Relaxed structures: InAl3P2As2

In InAl3P2As2, every P atom was replaced by N or Sb. Each began in the structure of InAl3P2As2, and the atoms and the lattice relaxed within its symmetry.

InAl3P2As2 (P-4m2), relaxed in PBEsol (VASP):
{"group": "P-4m2", "cell": {"a": 4.013, "c": 11.332}, "sites": [["Al", "1b", 0.5, 0.5, 0], ["Al", "2e", 0, 0, 0.2321], ["As", "2g", 0, 0.5, 0.3554], ["In", "1c", 0.5, 0.5, 0.5], ["P", "2g", 0, 0.5, 0.8841]]}

InAl3P2As2 (P-4m2), relaxed in PBE+D3(BJ) (GPAW):
{"group": "P-4m2", "cell": {"a": 4.005, "c": 11.324}, "sites": [["Al", "1b", 0.5, 0.5, 0], ["Al", "2e", 0, 0, 0.2313], ["As", "2g", 0, 0.5, 0.3545], ["In", "1c", 0.5, 0.5, 0.5], ["P", "2g", 0, 0.5, 0.8845]]}

InAl3N2As2 (P-4m2), relaxed in r2SCAN (VASP):
{"group": "P-4m2", "cell": {"a": 3.67, "c": 9.768}, "sites": [["Al", "1b", 0.5, 0.5, 0], ["Al", "2e", 0, 0, 0.1659], ["As", "2g", 0, 0.5, 0.3205], ["In", "1c", 0.5, 0.5, 0.5], ["N", "2g", 0, 0.5, 0.9253]]}

InAl3Sb2As2 (P-4m2), relaxed in PBE+D3(BJ) (GPAW):
{"group": "P-4m2", "cell": {"a": 4.254, "c": 12.004}, "sites": [["Al", "1b", 0.5, 0.5, 0], ["Al", "2e", 0, 0, 0.2602], ["As", "2g", 0, 0.5, 0.3697], ["In", "1c", 0.5, 0.5, 0.5], ["Sb", "2g", 0, 0.5, 0.8698]]}
